Relaxed structures: AuAsTe

Sheets with different numbers of (010) layers were taken from layered AuAsTe, stacked as in the bulk. Indices refer to the conventional cell of the ordered crystal (Pca21). Each sheet stands free in vacuum, and its atoms and in-plane lattice relaxed.

A sheet of AuAsTe (Pca21), 1 layer, relaxed in HSE06+D3 (VASP):
12
Lattice="5.9928 0 0 0 6.1642 0 0 0 18.6288" pbc="T T F"
Te 2.386 2.417 6.547
Te 0.61 5.499 6.547
Au 3.038 0.018 7.513
Au 5.951 3.1 7.513
As 5.304 0.785 8.251
As 3.685 3.867 8.251
As 2.308 0.785 10.378
As 0.689 3.867 10.378
Au 0.041 0.018 11.116
Au 2.955 3.1 11.116
Te 5.383 2.417 12.082
Te 3.607 5.499 12.082

A sheet of AuAsTe (Pca21), 1 layer, relaxed in rVV10 (our DFT code):
12
Lattice="6.123 0 0 0 6.3241 0 0 0 18.6288" pbc="T T F"
Te 2.443 2.484 6.458
Te 0.619 5.646 6.458
Au 3.119 0.017 7.461
Au 6.066 3.179 7.461
As 5.437 0.803 8.24
As 3.747 3.965 8.24
As 2.376 0.803 10.389
As 0.686 3.965 10.389
Au 0.057 0.017 11.168
Au 3.004 3.179 11.168
Te 5.505 2.484 12.171
Te 3.68 5.646 12.171

A sheet of AuAsTe (Pca21), 1 layer, relaxed in r2SCAN+D3(BJ) (our DFT code):
12
Lattice="6.0045 0 0 0 6.192 0 0 0 18.6288" pbc="T T F"
Te 2.396 2.428 6.527
Te 0.606 5.524 6.527
Au 3.052 0.015 7.497
Au 5.955 3.111 7.497
As 5.319 0.792 8.248
As 3.688 3.888 8.248
As 2.317 0.792 10.38
As 0.685 3.888 10.38
Au 0.05 0.015 11.132
Au 2.952 3.111 11.132
Te 5.398 2.428 12.101
Te 3.609 5.524 12.101

A sheet of AuAsTe (Pca21), 2 layers, relaxed in HSE06+D3 (VASP):
24
Lattice="6.0077 0 0 0 6.1645 0 0 0 26.8975" pbc="T T F"
Te 2.39 2.425 6.537
Te 0.614 5.507 6.537
Au 3.046 0.026 7.499
Au 5.965 3.108 7.499
As 5.315 0.793 8.237
As 3.696 3.875 8.237
As 2.31 0.779 10.36
As 0.694 3.862 10.36
Au 0.051 0.008 11.108
Au 2.953 3.09 11.108
Te 5.387 2.41 12.05
Te 3.625 5.492 12.05
Te 2.383 2.41 14.847
Te 0.621 5.492 14.847
Au 3.055 0.008 15.79
Au 5.957 3.09 15.79
As 5.314 0.779 16.537
As 3.698 3.862 16.537
As 2.311 0.793 18.66
As 0.692 3.875 18.66
Au 0.042 0.026 19.398
Au 2.962 3.108 19.398
Te 5.394 2.425 20.36
Te 3.618 5.507 20.36

A sheet of AuAsTe (Pca21), 2 layers, relaxed in rVV10 (our DFT code):
24
Lattice="6.1561 0 0 0 6.3345 0 0 0 26.8975" pbc="T T F"
Te 2.451 2.494 6.442
Te 0.627 5.662 6.442
Au 3.136 0.024 7.438
Au 6.098 3.191 7.438
As 5.462 0.811 8.212
As 3.772 3.978 8.212
As 2.384 0.799 10.348
As 0.694 3.966 10.348
Au 0.07 0.006 11.14
Au 3.008 3.174 11.14
Te 5.524 2.484 12.116
Te 3.71 5.651 12.116
Te 2.446 2.484 14.781
Te 0.632 5.651 14.781
Au 3.148 0.006 15.758
Au 6.086 3.174 15.758
As 5.462 0.799 16.549
As 3.773 3.966 16.549
As 2.384 0.811 18.685
As 0.694 3.978 18.685
Au 0.058 0.024 19.459
Au 3.02 3.191 19.459
Te 5.529 2.494 20.455
Te 3.705 5.662 20.455

A sheet of AuAsTe (Pca21), 2 layers, relaxed in r2SCAN+D3(BJ) (our DFT code):
24
Lattice="6.0234 0 0 0 6.194 0 0 0 26.8975" pbc="T T F"
Te 2.401 2.437 6.528
Te 0.611 5.534 6.528
Au 3.063 0.023 7.494
Au 5.972 3.12 7.494
As 5.333 0.799 8.244
As 3.702 3.896 8.244
As 2.321 0.785 10.37
As 0.691 3.882 10.37
Au 0.061 0.004 11.13
Au 2.951 3.101 11.13
Te 5.405 2.422 12.078
Te 3.63 5.519 12.078
Te 2.394 2.422 14.82
Te 0.618 5.519 14.82
Au 3.072 0.004 15.767
Au 5.963 3.101 15.767
As 5.332 0.785 16.528
As 3.703 3.882 16.528
As 2.321 0.799 18.654
As 0.69 3.896 18.654
Au 0.051 0.023 19.403
Au 2.961 3.12 19.403
Te 5.413 2.437 20.369
Te 3.622 5.534 20.369

A sheet of AuAsTe (Pca21), 2 layers, relaxed in r2SCAN+rVV10 (our DFT code):
24
Lattice="6.0276 0 0 0 6.1966 0 0 0 26.8975" pbc="T T F"
Te 2.401 2.435 6.548
Te 0.613 5.533 6.548
Au 3.062 0.023 7.518
Au 5.979 3.121 7.518
As 5.336 0.799 8.261
As 3.706 3.897 8.261
As 2.322 0.787 10.366
As 0.691 3.885 10.366
Au 0.058 0.008 11.12
Au 2.956 3.106 11.12
Te 5.409 2.424 12.077
Te 3.633 5.522 12.077
Te 2.395 2.424 14.82
Te 0.619 5.522 14.82
Au 3.072 0.008 15.778
Au 5.97 3.106 15.778
As 5.336 0.787 16.531
As 3.705 3.885 16.531
As 2.322 0.799 18.636
As 0.692 3.897 18.636
Au 0.048 0.023 19.379
Au 2.966 3.121 19.379
Te 5.415 2.435 20.35
Te 3.627 5.533 20.35
